Relaxed structures: SiO2

In SiO2, one O atom in 16 (site 2 of 5) was replaced by H or Se. All runs used one cell of 24 atoms, in which the atoms and the lattice relaxed.

H substituting for O (site 2 of 5) in SiO2 (C2/c), 1 in 16, spin-polarized, relaxed in HSE06 (our DFT code):
{"group": "C2", "cell": {"a": 7.257, "b": 12.418, "c": 7.192, "beta": 118.54}, "sites": [["H", "2a", 0, 0.3792, 0], ["O", "2b", 0, 0.6311, 0.5], ["O", "4c", 0.0633, 0.8728, 0.809], ["O", "4c", 0.0781, 0.1294, 0.2924], ["O", "4c", 0.2036, 0.4614, 0.7244], ["O", "4c", 0.2216, 0.6429, 0.9222], ["O", "4c", 0.2346, 0.5377, 0.2458], ["O", "4c", 0.2364, 0.2505, 0.7466], ["O", "4c", 0.2465, 0.3529, 0.4306], ["Si", "4c", 0.1748, 0.141, 0.8222], ["Si", "4c", 0.1882, 0.8577, 0.3214], ["Si", "4c", 0.2098, 0.5916, 0.7102], ["Si", "4c", 0.2355, 0.4068, 0.2207]]}

H substituting for O (site 2 of 5) in SiO2 (C2/c), 1 in 16, spin-polarized, relaxed in PBEsol (VASP):
{"group": "C2", "cell": {"a": 7.24, "b": 12.445, "c": 7.192, "beta": 118.25}, "sites": [["H", "2a", 0, 0.3761, 0], ["O", "2b", 0, 0.634, 0.5], ["O", "4c", 0.0644, 0.8759, 0.8166], ["O", "4c", 0.0777, 0.1266, 0.2977], ["O", "4c", 0.1959, 0.4612, 0.7228], ["O", "4c", 0.2236, 0.645, 0.922], ["O", "4c", 0.2252, 0.5375, 0.2421], ["O", "4c", 0.2361, 0.2505, 0.7465], ["O", "4c", 0.248, 0.8516, 0.5669], ["Si", "4c", 0.1763, 0.1401, 0.822], ["Si", "4c", 0.188, 0.8587, 0.3194], ["Si", "4c", 0.2087, 0.5919, 0.709], ["Si", "4c", 0.2337, 0.406, 0.219]]}

H substituting for O (site 2 of 5) in SiO2 (C2/c), 1 in 16, spin-polarized, relaxed in r2SCAN (our DFT code):
{"group": "C2", "cell": {"a": 7.199, "b": 12.389, "c": 7.16, "beta": 118.16}, "sites": [["H", "2b", 0, 0.3761, 0.5], ["O", "2a", 0, 0.6338, 0], ["O", "4c", 0.0637, 0.8763, 0.3154], ["O", "4c", 0.0772, 0.1264, 0.7965], ["O", "4c", 0.196, 0.4614, 0.2219], ["O", "4c", 0.2233, 0.6445, 0.4222], ["O", "4c", 0.2252, 0.5373, 0.7416], ["O", "4c", 0.2365, 0.2504, 0.2463], ["O", "4c", 0.2473, 0.8521, 0.0665], ["Si", "4c", 0.1768, 0.1401, 0.3221], ["Si", "4c", 0.1881, 0.8587, 0.8196], ["Si", "4c", 0.2085, 0.5919, 0.209], ["Si", "4c", 0.2339, 0.406, 0.7194]]}

Se substituting for O (site 2 of 5) in SiO2 (C2/c), 1 in 16, relaxed in HSE06 (our DFT code):
{"group": "C2", "cell": {"a": 7.277, "b": 12.537, "c": 7.219, "beta": 116.99}, "sites": [["O", "2a", 0, 0.6309, 0], ["O", "4c", 0.056, 0.8818, 0.3147], ["O", "4c", 0.0781, 0.128, 0.7852], ["O", "4c", 0.1925, 0.4621, 0.2145], ["O", "4c", 0.2105, 0.6375, 0.422], ["O", "4c", 0.226, 0.8581, 0.0562], ["O", "4c", 0.2382, 0.2502, 0.2408], ["O", "4c", 0.2421, 0.5425, 0.7532], ["Se", "2b", 0, 0.3252, 0.5], ["Si", "4c", 0.1716, 0.1449, 0.3248], ["Si", "4c", 0.1887, 0.8605, 0.8184], ["Si", "4c", 0.2043, 0.5913, 0.2089], ["Si", "4c", 0.2434, 0.9151, 0.2631]]}

Se substituting for O (site 2 of 5) in SiO2 (C2/c), 1 in 16, relaxed in PBEsol (VASP):
{"group": "C2", "cell": {"a": 7.262, "b": 12.572, "c": 7.222, "beta": 116.84}, "sites": [["O", "2b", 0, 0.6331, 0.5], ["O", "4c", 0.0567, 0.884, 0.8194], ["O", "4c", 0.0777, 0.1265, 0.2869], ["O", "4c", 0.1867, 0.4618, 0.7137], ["O", "4c", 0.2076, 0.6387, 0.9208], ["O", "4c", 0.2244, 0.8572, 0.556], ["O", "4c", 0.2359, 0.5426, 0.252], ["O", "4c", 0.2387, 0.2501, 0.7398], ["Se", "2a", 0, 0.3212, 0], ["Si", "4c", 0.1733, 0.1446, 0.825], ["Si", "4c", 0.189, 0.8612, 0.3179], ["Si", "4c", 0.203, 0.5913, 0.7083], ["Si", "4c", 0.246, 0.9148, 0.7654]]}

Se substituting for O (site 2 of 5) in SiO2 (C2/c), 1 in 16, relaxed in r2SCAN (our DFT code):
{"group": "C2", "cell": {"a": 7.237, "b": 12.537, "c": 7.191, "beta": 116.78}, "sites": [["O", "2a", 0, 0.6327, 0], ["O", "4c", 0.0557, 0.8841, 0.3175], ["O", "4c", 0.0774, 0.127, 0.7855], ["O", "4c", 0.1879, 0.462, 0.2122], ["O", "4c", 0.2083, 0.6373, 0.4223], ["O", "4c", 0.2238, 0.8569, 0.0556], ["O", "4c", 0.2388, 0.5424, 0.7554], ["O", "4c", 0.2389, 0.25, 0.2404], ["Se", "2b", 0, 0.3248, 0.5], ["Si", "4c", 0.1732, 0.1441, 0.3239], ["Si", "4c", 0.1892, 0.8609, 0.818], ["Si", "4c", 0.2031, 0.5913, 0.2085], ["Si", "4c", 0.2442, 0.9151, 0.2634]]}
